Relaxed structures: ZrTiNbN3

Films of ZrTiNbN3 with (010) faces were cut to different thicknesses. Each has the bulk's composition, and bare surfaces. Indices refer to the conventional cell of the ordered crystal (Imm2). The in-plane lattice was held at the bulk's, and all atoms relaxed.

ZrTiNbN3 (Imm2), relaxed in PBEsol:
{"group": "Imm2", "cell": {"a": 3.095, "b": 4.387, "c": 9.331}, "sites": [["N", "2a", 0, 0, 0.3421], ["N", "2a", 0, 0, 0.6588], ["N", "2a", 0, 0, 0.9993], ["Nb", "2b", 0, 0.5, 0.3352], ["Ti", "2b", 0, 0.5, 0.9961], ["Zr", "2b", 0, 0.5, 0.6685]]}

The (010) surface of ZrTiNbN3 (Imm2), 4.4 Å film, relaxed in PBEsol:
12
Lattice="3.0949 0 0 0 9.3326 0 0 0 15.1935" pbc="T T F"
N 0 0.056 6.34
N 0 6.118 6.399
Zr 1.547 7.784 6.46
N 0 3.153 6.585
Nb 1.547 1.539 6.668
Ti 1.547 4.681 6.721
Ti 0 0.015 8.473
Nb 0 6.205 8.526
N 1.547 7.819 8.608
Zr 0 3.118 8.734
N 1.547 1.452 8.794
N 1.547 4.722 8.853

The (010) surface of ZrTiNbN3 (Imm2), 6.6 Å film, relaxed in PBEsol:
18
Lattice="3.0949 0 0 0 9.3326 0 0 0 17.387" pbc="T T F"
N 0 0.046 6.426
N 0 3.142 6.396
N 0 6.131 6.405
Zr 1.547 7.755 6.586
Nb 1.547 1.579 6.689
Ti 1.547 4.677 6.684
Ti 0 0.02 8.693
N 1.547 1.474 8.693
Zr 0 3.109 8.693
N 1.547 4.683 8.693
Nb 0 6.208 8.693
N 1.547 7.838 8.693
Nb 1.547 1.579 10.698
Ti 1.547 4.677 10.703
Zr 1.547 7.755 10.801
N 0 0.046 10.961
N 0 3.142 10.991
N 0 6.131 10.982

The (010) surface of ZrTiNbN3 (Imm2), 8.8 Å film, relaxed in PBEsol:
24
Lattice="3.0949 0 0 0 9.3326 0 0 0 19.5804" pbc="T T F"
N 0 0.059 6.399
N 0 3.15 6.437
N 0 6.12 6.401
Zr 1.547 7.757 6.513
Nb 1.547 1.59 6.668
Ti 1.547 4.657 6.669
Ti 0 0.028 8.607
Nb 0 6.207 8.643
N 1.547 7.841 8.622
N 1.547 1.464 8.737
Zr 0 3.103 8.732
N 1.547 4.686 8.739
N 0 0.02 10.841
N 0 6.13 10.843
Zr 1.547 7.769 10.848
Nb 1.547 1.541 10.937
N 0 3.175 10.959
Ti 1.547 4.694 10.974
Nb 0 6.256 12.912
Ti 0 9.323 12.912
Zr 0 3.091 13.067
N 1.547 7.817 13.143
N 1.547 1.453 13.179
N 1.547 4.726 13.182
